Relaxed structures: MgSnO2

Biaxial strain was applied to MgSnO2 in the (100) plane. Positive strain is tensile. The atoms and the rest of the lattice relaxed, so that the only stress is the imposed one.

MgSnO2 (I4mm), relaxed in HSE06+D3 (VASP):
{"group": "I4mm", "cell": {"a": 3.799, "c": 9.232}, "sites": [["Mg", "2a", 0, 0, 0.4185], ["O", "4b", 0, 0.5, 0.4909], ["Sn", "2a", 0, 0, 0.0998]]}

MgSnO2 (I4mm), relaxed in rVV10 (our DFT code):
{"group": "I4mm", "cell": {"a": 3.88, "c": 9.348}, "sites": [["Mg", "2a", 0, 0, 0.922], ["O", "4b", 0, 0.5, 0.4885], ["Sn", "2a", 0, 0, 0.601]]}

MgSnO2 (I4mm), relaxed in LDA (VASP):
{"group": "I4mm", "cell": {"a": 3.785, "c": 9.203}, "sites": [["Mg", "2a", 0, 0, 0.9196], ["O", "4b", 0, 0.5, 0.4899], ["Sn", "2a", 0, 0, 0.6007]]}

MgSnO2 (I4mm), -0.5% biaxial strain in the (100) plane, relaxed in HSE06+D3 (VASP):
{"group": "Imm2", "cell": {"a": 3.782, "b": 3.819, "c": 9.189}, "sites": [["Mg", "2a", 0, 0, 0.5815], ["O", "2b", 0, 0.5, 0.0076], ["O", "2b", 0, 0.5, 0.5108], ["Sn", "2a", 0, 0, 0.9001]]}

MgSnO2 (I4mm), -0.5% biaxial strain in the (100) plane, relaxed in rVV10 (our DFT code):
{"group": "Imm2", "cell": {"a": 3.86, "b": 3.902, "c": 9.302}, "sites": [["Mg", "2a", 0, 0, 0.078], ["O", "2b", 0, 0.5, 0.0134], ["O", "2b", 0, 0.5, 0.5098], ["Sn", "2a", 0, 0, 0.3988]]}

MgSnO2 (I4mm), -0.5% biaxial strain in the (100) plane, relaxed in r2SCAN+D3(BJ) (our DFT code):
{"group": "Imm2", "cell": {"a": 3.783, "b": 3.825, "c": 9.206}, "sites": [["Mg", "2a", 0, 0, 0.0809], ["O", "2b", 0, 0.5, 0.0114], ["O", "2b", 0, 0.5, 0.5078], ["Sn", "2a", 0, 0, 0.4]]}

MgSnO2 (I4mm), -0.5% biaxial strain in the (100) plane, relaxed in LDA (VASP):
{"group": "Imm2", "cell": {"a": 3.766, "b": 3.808, "c": 9.156}, "sites": [["Mg", "2a", 0, 0, 0.5804], ["O", "2b", 0, 0.5, 0.0084], ["O", "2b", 0, 0.5, 0.5121], ["Sn", "2a", 0, 0, 0.8991]]}

MgSnO2 (I4mm), +0.5% biaxial strain in the (100) plane, relaxed in HSE06+D3 (VASP):
{"group": "Imm2", "cell": {"a": 3.774, "b": 3.82, "c": 9.281}, "sites": [["Mg", "2a", 0, 0, 0.9184], ["O", "2b", 0, 0.5, 0.4929], ["O", "2b", 0, 0.5, 0.9891], ["Sn", "2a", 0, 0, 0.5996]]}

MgSnO2 (I4mm), +0.5% biaxial strain in the (100) plane, relaxed in rVV10 (our DFT code):
{"group": "Imm2", "cell": {"a": 3.857, "b": 3.899, "c": 9.395}, "sites": [["Mg", "2a", 0, 0, 0.422], ["O", "2b", 0, 0.5, 0.4868], ["O", "2b", 0, 0.5, 0.9903], ["Sn", "2a", 0, 0, 0.1008]]}

MgSnO2 (I4mm), +0.5% biaxial strain in the (100) plane, relaxed in r2SCAN+D3(BJ) (our DFT code):
{"group": "Imm2", "cell": {"a": 3.779, "b": 3.821, "c": 9.298}, "sites": [["Mg", "2a", 0, 0, 0.419], ["O", "2b", 0, 0.5, 0.4889], ["O", "2b", 0, 0.5, 0.9924], ["Sn", "2a", 0, 0, 0.0997]]}

MgSnO2 (I4mm), +0.5% biaxial strain in the (100) plane, relaxed in LDA (VASP):
{"group": "Imm2", "cell": {"a": 3.763, "b": 3.804, "c": 9.248}, "sites": [["Mg", "2a", 0, 0, 0.9195], ["O", "2b", 0, 0.5, 0.4918], ["O", "2b", 0, 0.5, 0.9881], ["Sn", "2a", 0, 0, 0.6006]]}

MgSnO2 (I4mm), +1% biaxial strain in the (100) plane, relaxed in HSE06+D3 (VASP):
{"group": "Imm2", "cell": {"a": 3.751, "b": 3.839, "c": 9.327}, "sites": [["Mg", "2a", 0, 0, 0.9185], ["O", "2b", 0, 0.5, 0.4947], ["O", "2b", 0, 0.5, 0.9874], ["Sn", "2a", 0, 0, 0.5994]]}

MgSnO2 (I4mm), +1% biaxial strain in the (100) plane, relaxed in rVV10 (our DFT code):
{"group": "Imm2", "cell": {"a": 3.835, "b": 3.918, "c": 9.442}, "sites": [["Mg", "2a", 0, 0, 0.922], ["O", "2b", 0, 0.5, 0.4922], ["O", "2b", 0, 0.5, 0.9852], ["Sn", "2a", 0, 0, 0.6006]]}

MgSnO2 (I4mm), +1% biaxial strain in the (100) plane, relaxed in r2SCAN+D3(BJ) (our DFT code):
{"group": "Imm2", "cell": {"a": 3.757, "b": 3.84, "c": 9.344}, "sites": [["Mg", "2a", 0, 0, 0.919], ["O", "2b", 0, 0.5, 0.4943], ["O", "2b", 0, 0.5, 0.9872], ["Sn", "2a", 0, 0, 0.5996]]}

MgSnO2 (I4mm), +1% biaxial strain in the (100) plane, relaxed in LDA (VASP):
{"group": "Imm2", "cell": {"a": 3.74, "b": 3.823, "c": 9.294}, "sites": [["Mg", "2a", 0, 0, 0.4195], ["O", "2b", 0, 0.5, 0.4864], ["O", "2b", 0, 0.5, 0.9937], ["Sn", "2a", 0, 0, 0.1004]]}

MgSnO2 (I4mm), +1% biaxial strain in the (100) plane, other dimensions held, relaxed in HSE06+D3 (VASP):
{"group": "Imm2", "cell": {"a": 3.801, "b": 3.839, "c": 9.327}, "sites": [["Mg", "2a", 0, 0, 0.9197], ["O", "2b", 0, 0.5, 0.4923], ["O", "2b", 0, 0.5, 0.9893], ["Sn", "2a", 0, 0, 0.5987]]}

MgSnO2 (I4mm), +1% biaxial strain in the (100) plane, other dimensions held, relaxed in rVV10 (our DFT code):
{"group": "Imm2", "cell": {"a": 3.88, "b": 3.918, "c": 9.442}, "sites": [["Mg", "2a", 0, 0, 0.9232], ["O", "2b", 0, 0.5, 0.49], ["O", "2b", 0, 0.5, 0.9869], ["Sn", "2a", 0, 0, 0.6]]}

MgSnO2 (I4mm), +1% biaxial strain in the (100) plane, other dimensions held, relaxed in r2SCAN+D3(BJ) (our DFT code):
{"group": "Imm2", "cell": {"a": 3.802, "b": 3.84, "c": 9.344}, "sites": [["Mg", "2a", 0, 0, 0.9201], ["O", "2b", 0, 0.5, 0.4921], ["O", "2b", 0, 0.5, 0.989], ["Sn", "2a", 0, 0, 0.5989]]}

MgSnO2 (I4mm), +1% biaxial strain in the (100) plane, other dimensions held, relaxed in LDA (VASP):
{"group": "Imm2", "cell": {"a": 3.785, "b": 3.823, "c": 9.294}, "sites": [["Mg", "2a", 0, 0, 0.4207], ["O", "2b", 0, 0.5, 0.4882], ["O", "2b", 0, 0.5, 0.9914], ["Sn", "2a", 0, 0, 0.0996]]}
